Relaxed structures: Ni2Cu3Al3

Biaxial strain was applied to Ni2Cu3Al3 in the (010) plane. Positive strain is tensile. Indices refer to the conventional cell of the ordered crystal (C2/m). The atoms and the rest of the lattice relaxed, so that the only stress is the imposed one.

Ni2Cu3Al3 (C2/m), relaxed in LDA (CP2K):
{"group": "C2/m", "cell": {"a": 8.428, "b": 3.89, "c": 6.164, "beta": 111.3}, "sites": [["Al", "2d", 0, 0.5, 0.5], ["Al", "4i", 0.2472, 0, 0.6594], ["Cu", "2b", 0, 0.5, 0], ["Cu", "4i", 0.2305, 0, 0.0956], ["Ni", "4i", 0.0245, 0, 0.2883]]}

Ni2Cu3Al3 (C2/m), -1.5% biaxial strain in the (010) plane, relaxed in r2SCAN (VASP) (doubtful):
{"group": "C2/m", "cell": {"a": 8.43, "b": 3.998, "c": 6.104, "beta": 111.22}, "sites": [["Al", "2d", 0, 0.5, 0.5], ["Al", "4i", 0.2455, 0, 0.6575], ["Cu", "2b", 0, 0.5, 0], ["Cu", "4i", 0.2376, 0, 0.0996], ["Ni", "4i", 0.0234, 0, 0.2817]]}

Ni2Cu3Al3 (C2/m), -1.5% biaxial strain in the (010) plane, relaxed in PBEsol (GPAW):
{"group": "C2/m", "cell": {"a": 8.449, "b": 4.001, "c": 6.109, "beta": 111.04}, "sites": [["Al", "2d", 0, 0.5, 0.5], ["Al", "4i", 0.2456, 0, 0.6594], ["Cu", "2b", 0, 0.5, 0], ["Cu", "4i", 0.2348, 0, 0.0968], ["Ni", "4i", 0.0247, 0, 0.2834]]}

Ni2Cu3Al3 (C2/m), -1.5% biaxial strain in the (010) plane, relaxed in LDA (CP2K):
{"group": "C2/m", "cell": {"a": 8.309, "b": 3.938, "c": 6.059, "beta": 111.24}, "sites": [["Al", "2d", 0, 0.5, 0.5], ["Al", "4i", 0.2462, 0, 0.6587], ["Cu", "2b", 0, 0.5, 0], ["Cu", "4i", 0.2354, 0, 0.0992], ["Ni", "4i", 0.0237, 0, 0.2849]]}

Ni2Cu3Al3 (C2/m), +1.5% biaxial strain in the (010) plane, relaxed in r2SCAN (VASP) (doubtful):
{"group": "C2/m", "cell": {"a": 8.686, "b": 3.908, "c": 6.289, "beta": 111.22}, "sites": [["Al", "2d", 0, 0.5, 0.5], ["Al", "4i", 0.2474, 0, 0.6586], ["Cu", "2b", 0, 0.5, 0], ["Cu", "4i", 0.2277, 0, 0.0925], ["Ni", "4i", 0.0251, 0, 0.2883]]}

Ni2Cu3Al3 (C2/m), +1.5% biaxial strain in the (010) plane, relaxed in PBEsol (GPAW):
{"group": "C2/m", "cell": {"a": 8.707, "b": 3.908, "c": 6.295, "beta": 111.04}, "sites": [["Al", "2d", 0, 0.5, 0.5], ["Al", "4i", 0.2477, 0, 0.6624], ["Cu", "2b", 0, 0.5, 0], ["Cu", "4i", 0.2174, 0, 0.0826], ["Ni", "4i", 0.0283, 0, 0.2932]]}

Ni2Cu3Al3 (C2/m), +1.5% biaxial strain in the (010) plane, relaxed in LDA (CP2K):
{"group": "C2/m", "cell": {"a": 8.562, "b": 3.846, "c": 6.244, "beta": 111.24}, "sites": [["Al", "2d", 0, 0.5, 0.5], ["Al", "4i", 0.2481, 0, 0.6612], ["Cu", "2b", 0, 0.5, 0], ["Cu", "4i", 0.2199, 0, 0.0866], ["Ni", "4i", 0.0268, 0, 0.2936]]}

Ni2Cu3Al3 (C2/m), +3% biaxial strain in the (010) plane, relaxed in r2SCAN (VASP) (doubtful):
{"group": "C2/m", "cell": {"a": 8.815, "b": 3.856, "c": 6.382, "beta": 111.22}, "sites": [["Al", "2d", 0, 0.5, 0.5], ["Al", "4i", 0.2486, 0, 0.6613], ["Cu", "2b", 0, 0.5, 0], ["Cu", "4i", 0.2138, 0, 0.0801], ["Ni", "4i", 0.0284, 0, 0.295]]}

Ni2Cu3Al3 (C2/m), +3% biaxial strain in the (010) plane, relaxed in PBEsol (GPAW):
{"group": "C2/m", "cell": {"a": 8.835, "b": 3.854, "c": 6.388, "beta": 111.04}, "sites": [["Al", "2d", 0, 0.5, 0.5], ["Al", "4i", 0.2486, 0, 0.6653], ["Cu", "2b", 0, 0.5, 0], ["Cu", "4i", 0.2051, 0, 0.0706], ["Ni", "4i", 0.0319, 0, 0.2992]]}

Ni2Cu3Al3 (C2/m), +3% biaxial strain in the (010) plane, relaxed in LDA (CP2K):
{"group": "C2/m", "cell": {"a": 8.689, "b": 3.797, "c": 6.336, "beta": 111.24}, "sites": [["Al", "2d", 0, 0.5, 0.5], ["Al", "4i", 0.2489, 0, 0.6641], ["Cu", "2b", 0, 0.5, 0], ["Cu", "4i", 0.2074, 0, 0.0746], ["Ni", "4i", 0.0302, 0, 0.2995]]}

Ni2Cu3Al3 (C2/m), +3% biaxial strain in the (010) plane, other dimensions held, relaxed in r2SCAN (VASP) (doubtful):
{"group": "C2/m", "cell": {"a": 8.815, "b": 3.954, "c": 6.382, "beta": 111.22}, "sites": [["Al", "2d", 0, 0.5, 0.5], ["Al", "4i", 0.2478, 0, 0.6622], ["Cu", "2b", 0, 0.5, 0], ["Cu", "4i", 0.2164, 0, 0.0817], ["Ni", "4i", 0.0288, 0, 0.2956]]}

Ni2Cu3Al3 (C2/m), +3% biaxial strain in the (010) plane, other dimensions held, relaxed in PBEsol (GPAW):
{"group": "C2/m", "cell": {"a": 8.835, "b": 3.957, "c": 6.388, "beta": 111.04}, "sites": [["Al", "2d", 0, 0.5, 0.5], ["Al", "4i", 0.248, 0, 0.6666], ["Cu", "2b", 0, 0.5, 0], ["Cu", "4i", 0.2065, 0, 0.0711], ["Ni", "4i", 0.0324, 0, 0.3005]]}

Ni2Cu3Al3 (C2/m), +3% biaxial strain in the (010) plane, other dimensions held, relaxed in LDA (CP2K):
{"group": "C2/m", "cell": {"a": 8.689, "b": 3.893, "c": 6.336, "beta": 111.24}, "sites": [["Al", "2d", 0, 0.5, 0.5], ["Al", "4i", 0.2482, 0, 0.666], ["Cu", "2b", 0, 0.5, 0], ["Cu", "4i", 0.2071, 0, 0.0732], ["Ni", "4i", 0.0314, 0, 0.3014]]}
